Computed properties of SnGa4Te7 (Pc)

This crystal was derived from SnGa4S7 (Pc) by replacing S by Te.

VASP relaxed the cell in r2SCAN, with PBE PAW potentials (Ga_d, Sn_d, Te), a 520 eV cutoff, Gaussian smearing of 0.02 eV. That geometry also served for the hybrid HSE06 (VASP). A copy was also relaxed with PBEsol (VASP).

Computing times, on virtual CPUs of a shared Intel Xeon server
Method | k-points | One run
r2SCAN (VASP) | 3×3×2 | not given
r2SCAN (GPAW) | 3×3×2 | 9.6 min on 8 CPUs
PBEsol (VASP) | 3×3×2 | not given
SCAN (VASP) | 3×3×2 | not given
TASK (GPAW) | 3×3×2 | 6.2 min on 8 CPUs
revM06 (VASP) | 2×2×1 | not given
HSE06 (VASP) | 2×2×1 | not given
One run is the wall time to compute the 24-atom cell from scratch, at fixed geometry with those k-points, plus any analysis of its bands, orbitals and charges, which differs between methods. Semilocal runs correct the energies, forces and stresses of HSE06 (VASP) for a coarse k-mesh, and a single run's time leaves them out.

Spin-orbit coupling is left out of the properties listed below, though the crystal holds Te. The HSE06 k-mesh is coarse, which can put its gap about 0.05 eV off.

Method | Band gap (eV) | Formation energy (eV/atom) | Volume per atom (Å³) | Harmonic-mean electron mass (m_e)
r2SCAN | 1.37 | −0.381 | 34.50 | n/a
HSE06 | 1.77 | n/a | n/a | n/a
PBEsol | 0.92 | −0.261 | 32.82 | 0.302

In r2SCAN the gap is nearly direct; the valence edge is mainly Te p; the conduction edge is mainly Ga s and Te p. revM06 typically makes a semiconductor's gap 1.3 eV too wide. The hybrid revM06 in the program VASP disagrees on the band gap, giving 3.29 eV.

At 0 K, the machine-learned potential MACE-MPA-0+D3(BJ) finds almost no stiffness against one strain.

Monoclinic, Pc (No. 7), with a = 8.272 Å, b = 7.323 Å, c = 14.289 Å, β = 106.9°
Te 2a (0.906, 0.048, 0.8055), 2a (0.787, 0.246, 0.0760), 2a (0.625, 0.418, 0.3054), 2a (0.512, 0.733, 0.0607), 2a (0.391, 0.044, 0.8013), 2a (0.269, 0.268, 0.0426), 2a (0.045, 0.729, 0.0677)
Ga 2a (0.997, 0.064, 0.9985), 2a (0.750, 0.424, 0.4934), 2a (0.627, 0.244, 0.7565), 2a (0.497, 0.073, 0.9945)
Sn 2a (0.150, 0.657, 0.3032)